Orthorhombic ZnCdB4H16 from first principles

ZnCdB4H16 was built from MgB2H8 (P42nm) by replacing 50% of the Mg by Cd in an ordered pattern, then replacing Mg by Zn.

How was it computed?
VASP relaxed the cell in PBEsol, with PBE PAW potentials (H, B, Zn, Cd), a 520 eV cutoff, Gaussian smearing of 0.1 eV. That geometry also served for the hybrid HSE06 (Quantum ESPRESSO). A copy was also relaxed with the machine-learned potential PET-OMat-S.

Computing times, on virtual CPUs of a shared Intel Xeon server
Method | k-points | One run
PBEsol (VASP) | 6×6×6 | not given
r2SCAN+D3(BJ) (GPAW) | 6×6×6 | 4.6 min on 4 CPUs
HSE06 (Quantum ESPRESSO) | 3×3×3 | not given
PET-OMat-S | n/a | under 1 s on 1 CPU
One run is the wall time to compute the 22-atom cell from scratch, at fixed geometry with those k-points, plus any analysis of its bands, orbitals and charges, which differs between methods.

Where are the atoms?
data_ZnCdB4H16
_symmetry_space_group_name_H-M 'Cmm2'
_symmetry_Int_Tables_number 35
_cell_length_a 8.098
_cell_length_b 8.119
_cell_length_c 5.633
_cell_angle_alpha 90
_cell_angle_beta 90
_cell_angle_gamma 90
loop_
_atom_site_label
_atom_site_fract_x
_atom_site_fract_y
_atom_site_fract_z
H1 0.1639 0.1307 0.8346
H2 0.1319 0.3146 0.3211
H3 0.3621 0 0.8158
H4 0 0.1208 0.2695
H5 0.1837 0 0.538
H6 0 0.3163 0.0227
B1 0.2159 0 0.7479
B2 0 0.272 0.227
Cd1 0 0.5 0.5108
Zn1 0 0 0.9936

What does the calculation predict?
Property | Method and value
Band gap (eV) | PBEsol gives 3.62, HSE06 gives 5.02
Formation energy (eV/atom) | PBEsol gives −0.016, PET-OMat-S gives −0.031
Volume per atom (Å³) | PBEsol gives 8.42, PET-OMat-S gives 9.14
Harmonic-mean electron mass (m_e) | PBEsol gives 0.406
Harmonic-mean hole mass (m_e) | PBEsol gives 0.89

In PBEsol the gap is direct; the valence edge is mainly H s and B p; the conduction edge is mainly Cd s and Zn s.

What is known of its stability?
At 0 K, PET-OMat-S finds it unstable, with imaginary vibration at the zone centre (down to 91i cm⁻¹).